BiInNi2O6 (R3)

The starting structure is that of InSbNi2O6 (R3), with Sb replaced by Bi.

How was it computed?
PBEsol: plane-wave DFT (VASP), gave the structure
PET-OMat-S: machine-learned potential, relaxed for itself

Computing times, on virtual CPUs of a shared server
Method | k-points | One run
PBEsol (VASP) | 7×7×7 | 2.7 min on 4 CPUs
r2SCAN (VASP) | 7×7×7 | 6 min on 12 CPUs
PET-OMat-S | n/a | under 1 s on 1 CPU
One run is the wall time to compute the 10-atom cell from scratch, at fixed geometry with those k-points, plus any analysis of its bands, orbitals and charges, which differs between methods.

The density of states is a broadened average over interpolated bands, and can be 20% or more from the value at the Fermi level itself. The properties listed below are for a state with no moment on Ni.

Where are the atoms?
The crystal is trigonal (R3). Its primitive cell in POSCAR format:
BiInNi2O6
1.0
2.6594 1.5354 4.3841
-2.6594 1.5354 4.3841
0 -3.0708 4.3841
O Ni In Bi
6 2 1 1
Direct
0.6727 0.8296 0.2299
0.2299 0.6727 0.8296
0.8296 0.2299 0.6727
0.355 0.1482 0.728
0.728 0.355 0.1482
0.1482 0.728 0.355
0.0026 0.0026 0.0026
0.5036 0.5036 0.5036
0.7809 0.7809 0.7809
0.2731 0.2731 0.2731

What does the calculation predict?
Property | PBEsol | PET-OMat-S
Formation energy (eV/atom) | −1.110 | n/a
Volume per atom (Å³) | 10.74 | 12.06
Bulk modulus (GPa) | n/a | 140
Density of states at E_F (states/eV per atom) | 0.48 | n/a

It has no band gap in PBEsol, and the states at the Fermi level are mainly Ni d and O p.

What is known of its stability?
At 0 K, PET-OMat-S finds no imaginary vibration in a supercell of 80 atoms.